CaMnNiO4 (Pmmn)

The starting structure is that of CaNi2O4 (P2/c), with the Ni on one of its sites replaced by Mn.

Method
VASP relaxed the atoms and the lattice in PBE+U, with PBE PAW potentials (O, Ca_pv, Mn_pv, Ni_pv), a 520 eV cutoff, Gaussian smearing of 0.05 eV, U = 3.9 eV on Mn d, U = 6.2 eV on Ni d and 4×5×4 k-points along the computed cell's own vectors. r2SCAN was run once at that geometry, with no U, from the same starting spins. The spins are collinear and spin–orbit coupling is left out, so no moment has an orbital part. An atom's moment is the part within a sphere round it, so the atoms' moments needn't add up to the cell's. In a test, such moments on V to Ni lay typically 0.2 to 0.4 μB from measured ordered moments. In a test, a search of spin orders like the one below ended with antiparallel spins for three in four known antiferromagnets, and with parallel ones for seven in eight ferromagnets.

Computing times, on virtual CPUs of a shared Intel Xeon server
Method | k-points | Work | Runs | Total CPU time
PBE+U (VASP) | 4×5×4 | 1 cell of 28 atoms, relaxed | 12 | 26 h
r2SCAN (VASP) | 4×5×4 | 1 cell of 28 atoms, fixed geometry | 1 | 5.6 h
A total includes any relaxation, mostly from another method's geometry, and further runs for band edges, spin states, other properties or references, whose cells and meshes can differ.

The PBE+U formation energy is against the pure elements, each relaxed by the same method but with no U on Mn or Ni. It includes the fitted corrections of Wang et al. (2021) that the Materials Project uses: −0.687 eV for each O, −1.668 eV for each Mn and −2.541 eV for each Ni. In a test on known compounds, such values lay typically 0.05 eV per atom from measured enthalpies, and over 0.18 in one case of ten. It doesn't show whether the crystal is stable against other compounds.

Structure
The crystal is orthorhombic (Pmmn). Its 28-atom cell in JSON:
{"lattice_angstrom": [[5.8341, 0.0, -0.2212], [0.0, 5.1786, 0.0], [-5.4154, 0.0, 11.2634]], "species": ["O", "O", "O", "O", "O", "O", "O", "O", "O", "O", "O", "O", "O", "O", "O", "O", "Ca", "Ca", "Ca", "Ca", "Mn", "Mn", "Mn", "Mn", "Ni", "Ni", "Ni", "Ni"], "fractional": [[0.6506, 0.8201, 0.9006], [0.3494, 0.8201, 0.5994], [0.3494, 0.1799, 0.0994], [0.6506, 0.1799, 0.4006], [0.8355, 0.1979, 0.0855], [0.1645, 0.1979, 0.4145], [0.1645, 0.8021, 0.9145], [0.8355, 0.8021, 0.5855], [0.0988, 0.6447, 0.1008], [0.9012, 0.6447, 0.3992], [0.3973, 0.3553, 0.8992], [0.6027, 0.3553, 0.6008], [0.9012, 0.3553, 0.8992], [0.0988, 0.3553, 0.6008], [0.6027, 0.6447, 0.1008], [0.3973, 0.6447, 0.3992], [0.5, 0.8833, 0.25], [0.5, 0.1167, 0.75], [0.0, 0.5564, 0.75], [0.0, 0.4436, 0.25], [0.74, 0.5072, 0.99], [0.26, 0.5072, 0.51], [0.26, 0.4928, 0.01], [0.74, 0.4928, 0.49], [0.0, 0.0, 0.0], [0.0, 0.0, 0.5], [0.5, 0.0, 0.0], [0.5, 0.0, 0.5]]}

Spin moments in μB, in the same order of atoms:
PBE+U: −0.06 0.06 −0.06 0.06 −0.09 0.09 −0.09 0.09 −0.11 0.11 −0.11 0.11 −0.11 0.11 −0.11 0.11 0.00 0.00 0.00 0.00 3.11 −3.11 3.11 −3.11 −1.74 1.74 −1.74 1.74
r2SCAN: 0.05 −0.05 0.05 −0.05 0.09 −0.09 0.09 −0.09 0.08 −0.08 0.08 −0.08 0.08 −0.08 0.08 −0.08 0.00 0.00 0.00 0.00 −2.88 2.88 −2.88 2.88 1.60 −1.60 1.60 −1.60

Results
Net spin moment of the 28-atom cell: PBE+U gives 0.00 μB, r2SCAN gives 0.02 μB
Formation energy: PBE+U gives −2.124 eV/atom
Volume: PBE+U gives 11.93 Å³ per atom

In PBE+U the state given has antiparallel spins that cancel, and a gap at the computed k-points. Its spins started with sizes of 5 μB on Mn and 3 μB on Ni. The crystal was first relaxed from a start with parallel spins, and two other patterns of signs were then tried at that geometry. The lower lay 28 meV per atom of Mn or Ni below the first state, so it was relaxed in its turn and is the one given. The first had parallel spins, with a net moment of 20.00 μB for this cell. An order that wasn't tried may lie lower. The relaxation kept the symmetry of the atoms and their starting spins. Any distortions of under 0.02 Å were then averaged out. The crystal started in the space group P2/c and ended in Pmmn. That change may belong to this one state at 0 K, and need not be seen in a sample.